Relaxed structures: TiB2

Biaxial strain was applied to TiB2 in the (10-10) plane. Positive strain is tensile. The atoms and the rest of the lattice relaxed, so that the only stress is the imposed one.

TiB2 (P6/mmm), -1.2% biaxial strain in the (10-10) plane, relaxed in r2SCAN (our DFT code):
{"group": "Cmmm", "cell": {"a": 2.989, "b": 5.255, "c": 3.183}, "sites": [["B", "4j", 0, 0.3335, 0.5], ["Ti", "2a", 0, 0, 0]]}

TiB2 (P6/mmm), -1.2% biaxial strain in the (10-10) plane, relaxed in PBEsol (our DFT code):
{"group": "Cmmm", "cell": {"a": 2.981, "b": 5.244, "c": 3.146}, "sites": [["B", "4j", 0, 0.3336, 0.5], ["Ti", "2a", 0, 0, 0]]}

TiB2 (P6/mmm), -1.2% biaxial strain in the (10-10) plane, relaxed in r2SCAN-L (VASP):
{"group": "Cmmm", "cell": {"a": 2.987, "b": 5.254, "c": 3.193}, "sites": [["B", "4j", 0, 0.3335, 0.5], ["Ti", "2a", 0, 0, 0]]}

TiB2 (P6/mmm), -1.2% biaxial strain in the (10-10) plane, relaxed in rSCAN (VASP):
{"group": "Cmmm", "cell": {"a": 2.987, "b": 5.249, "c": 3.185}, "sites": [["B", "4j", 0, 0.3335, 0.5], ["Ti", "2a", 0, 0, 0]]}

TiB2 (P6/mmm), -1.2% biaxial strain in the (10-10) plane, relaxed in HSE06 (our DFT code):
{"group": "Cmmm", "cell": {"a": 2.979, "b": 5.239, "c": 3.159}, "sites": [["B", "4j", 0, 0.3335, 0.5], ["Ti", "2a", 0, 0, 0]]}

TiB2 (P6/mmm), -1.2% biaxial strain in the (10-10) plane, relaxed in HSEsol (our DFT code):
{"group": "Cmmm", "cell": {"a": 2.969, "b": 5.221, "c": 3.133}, "sites": [["B", "4j", 0, 0.3335, 0.5], ["Ti", "2a", 0, 0, 0]]}

TiB2 (P6/mmm), +1.2% biaxial strain in the (10-10) plane, relaxed in r2SCAN (our DFT code):
{"group": "Cmmm", "cell": {"a": 3.061, "b": 5.225, "c": 3.26}, "sites": [["B", "4j", 0, 0.3331, 0.5], ["Ti", "2a", 0, 0, 0]]}

TiB2 (P6/mmm), +1.2% biaxial strain in the (10-10) plane, relaxed in PBEsol (our DFT code):
{"group": "Cmmm", "cell": {"a": 3.054, "b": 5.21, "c": 3.223}, "sites": [["B", "4j", 0, 0.333, 0.5], ["Ti", "2a", 0, 0, 0]]}

TiB2 (P6/mmm), +1.2% biaxial strain in the (10-10) plane, relaxed in r2SCAN-L (VASP):
{"group": "Cmmm", "cell": {"a": 3.06, "b": 5.22, "c": 3.27}, "sites": [["B", "4j", 0, 0.3331, 0.5], ["Ti", "2a", 0, 0, 0]]}

TiB2 (P6/mmm), +1.2% biaxial strain in the (10-10) plane, relaxed in rSCAN (VASP):
{"group": "Cmmm", "cell": {"a": 3.06, "b": 5.222, "c": 3.263}, "sites": [["B", "4j", 0, 0.3331, 0.5], ["Ti", "2a", 0, 0, 0]]}

TiB2 (P6/mmm), +1.2% biaxial strain in the (10-10) plane, relaxed in HSE06 (our DFT code):
{"group": "Cmmm", "cell": {"a": 3.052, "b": 5.207, "c": 3.235}, "sites": [["B", "4j", 0, 0.3331, 0.5], ["Ti", "2a", 0, 0, 0]]}

TiB2 (P6/mmm), +1.2% biaxial strain in the (10-10) plane, relaxed in HSEsol (our DFT code):
{"group": "Cmmm", "cell": {"a": 3.041, "b": 5.189, "c": 3.209}, "sites": [["B", "4j", 0, 0.3331, 0.5], ["Ti", "2a", 0, 0, 0]]}

TiB2 (P6/mmm), +2.4% biaxial strain in the (10-10) plane, relaxed in r2SCAN (our DFT code):
{"group": "Cmmm", "cell": {"a": 3.098, "b": 5.21, "c": 3.299}, "sites": [["B", "4j", 0, 0.3329, 0.5], ["Ti", "2a", 0, 0, 0]]}

TiB2 (P6/mmm), +2.4% biaxial strain in the (10-10) plane, relaxed in PBEsol (our DFT code):
{"group": "Cmmm", "cell": {"a": 3.09, "b": 5.195, "c": 3.261}, "sites": [["B", "4j", 0, 0.3327, 0.5], ["Ti", "2a", 0, 0, 0]]}

TiB2 (P6/mmm), +2.4% biaxial strain in the (10-10) plane, relaxed in AM05 (VASP):
{"group": "Cmmm", "cell": {"a": 3.091, "b": 5.196, "c": 3.252}, "sites": [["B", "4j", 0, 0.3326, 0.5], ["Ti", "2a", 0, 0, 0]]}

TiB2 (P6/mmm), +2.4% biaxial strain in the (10-10) plane, relaxed in r2SCAN-L (VASP):
{"group": "Cmmm", "cell": {"a": 3.096, "b": 5.205, "c": 3.309}, "sites": [["B", "4j", 0, 0.3329, 0.5], ["Ti", "2a", 0, 0, 0]]}

TiB2 (P6/mmm), +2.4% biaxial strain in the (10-10) plane, relaxed in rSCAN (VASP):
{"group": "Cmmm", "cell": {"a": 3.096, "b": 5.205, "c": 3.301}, "sites": [["B", "4j", 0, 0.3329, 0.5], ["Ti", "2a", 0, 0, 0]]}

TiB2 (P6/mmm), +2.4% biaxial strain in the (10-10) plane, relaxed in HSE06 (our DFT code):
{"group": "Cmmm", "cell": {"a": 3.088, "b": 5.193, "c": 3.274}, "sites": [["B", "4j", 0, 0.3329, 0.5], ["Ti", "2a", 0, 0, 0]]}

TiB2 (P6/mmm), +2.4% biaxial strain in the (10-10) plane, relaxed in HSEsol (our DFT code):
{"group": "Cmmm", "cell": {"a": 3.077, "b": 5.174, "c": 3.247}, "sites": [["B", "4j", 0, 0.3329, 0.5], ["Ti", "2a", 0, 0, 0]]}

TiB2 (P6/mmm), +2.4% biaxial strain in the (10-10) plane, other dimensions held, relaxed in r2SCAN (our DFT code):
{"group": "Cmmm", "cell": {"a": 3.098, "b": 5.24, "c": 3.299}, "sites": [["B", "4j", 0, 0.333, 0.5], ["Ti", "2a", 0, 0, 0]]}

TiB2 (P6/mmm), +2.4% biaxial strain in the (10-10) plane, other dimensions held, relaxed in PBEsol (our DFT code):
{"group": "Cmmm", "cell": {"a": 3.09, "b": 5.227, "c": 3.261}, "sites": [["B", "4j", 0, 0.3329, 0.5], ["Ti", "2a", 0, 0, 0]]}

TiB2 (P6/mmm), +2.4% biaxial strain in the (10-10) plane, other dimensions held, relaxed in r2SCAN-L (VASP):
{"group": "Cmmm", "cell": {"a": 3.096, "b": 5.237, "c": 3.309}, "sites": [["B", "4j", 0, 0.333, 0.5], ["Ti", "2a", 0, 0, 0]]}

TiB2 (P6/mmm), +2.4% biaxial strain in the (10-10) plane, other dimensions held, relaxed in rSCAN (VASP):
{"group": "Cmmm", "cell": {"a": 3.096, "b": 5.237, "c": 3.301}, "sites": [["B", "4j", 0, 0.333, 0.5], ["Ti", "2a", 0, 0, 0]]}

TiB2 (P6/mmm), +2.4% biaxial strain in the (10-10) plane, other dimensions held, relaxed in HSE06 (our DFT code):
{"group": "Cmmm", "cell": {"a": 3.088, "b": 5.223, "c": 3.274}, "sites": [["B", "4j", 0, 0.333, 0.5], ["Ti", "2a", 0, 0, 0]]}

TiB2 (P6/mmm), +2.4% biaxial strain in the (10-10) plane, other dimensions held, relaxed in HSEsol (our DFT code):
{"group": "Cmmm", "cell": {"a": 3.077, "b": 5.205, "c": 3.247}, "sites": [["B", "4j", 0, 0.333, 0.5], ["Ti", "2a", 0, 0, 0]]}
